Relaxed structures: TiNbAl6

One point defect at a time was put into TiNbAl6: Al vacancy (next to 8 Al, 2 Nb and 2 Ti); Nb-on-Al antisite (next to 8 Al, 3 Nb and 1 Ti). The perfect cell has 24 atoms. Its lattice was held, and the atoms relaxed.

A neutral Al vacancy (next to 8 Al, 2 Nb and 2 Ti) in TiNbAl6 (C2/m), 24-atom cell, relaxed in LDA (VASP):
23
Lattice="4.666 -5.6798 0.0058 -4.666 -5.6798 -0.0058 3.0932 0 -6.9193" pbc="T T T"
Nb -1.563 -5.68 -6.905
Al 4.982 -5.68 -6.056
Al 0.41 -7.561 -6.039
Al 0.41 -3.799 -6.039
Al 2.321 -9.439 -5.171
Al 2.321 -1.921 -5.171
Al 4.235 -7.554 -4.344
Al -0.362 -5.68 -4.324
Al 4.235 -3.806 -4.344
Ti 6.207 -5.68 -3.476
Ti 1.537 -7.583 -3.437
Ti 1.537 -3.776 -3.437
Al -1.183 -7.57 -2.598
Al 3.462 -5.68 -2.618
Al -1.183 -3.79 -2.598
Al 0.771 -5.68 -1.751
Al 0.773 -9.494 -1.748
Al 0.773 -1.866 -1.748
Al 2.715 -7.569 -0.859
Al 2.715 -3.791 -0.859
Al -1.901 -5.68 -0.812
Nb 0.02 -7.598 -0.038
Nb 0.02 -3.761 -0.038

A neutral Nb-on-Al antisite (next to 8 Al, 3 Nb and 1 Ti) in TiNbAl6 (C2/m), 24-atom cell, relaxed in LDA (VASP):
24
Lattice="4.666 -5.6798 0.0058 -4.666 -5.6798 -0.0058 3.0932 0 -6.9193" pbc="T T T"
Nb 3.121 -7.55 -6.913
Nb 3.121 -3.81 -6.913
Nb 5.05 -5.68 -6.06
Al 0.388 -7.573 -6.017
Al 0.388 -3.787 -6.017
Al 2.304 -9.468 -5.165
Al 2.304 -1.892 -5.165
Al 2.338 -5.68 -5.139
Al 4.265 -7.597 -4.286
Al -0.378 -5.68 -4.323
Al 4.265 -3.763 -4.286
Ti 6.186 -5.68 -3.473
Ti 1.541 -7.583 -3.45
Ti 1.541 -3.777 -3.45
Al -1.175 -7.552 -2.627
Al 3.454 -5.68 -2.604
Al -1.175 -3.807 -2.627
Al 0.772 -9.46 -1.762
Al 0.788 -5.68 -1.761
Al 0.772 -1.9 -1.762
Al 2.736 -7.618 -0.901
Al -1.981 -5.68 -0.879
Al 2.736 -3.742 -0.901
Nb 4.639 -5.68 -0.001
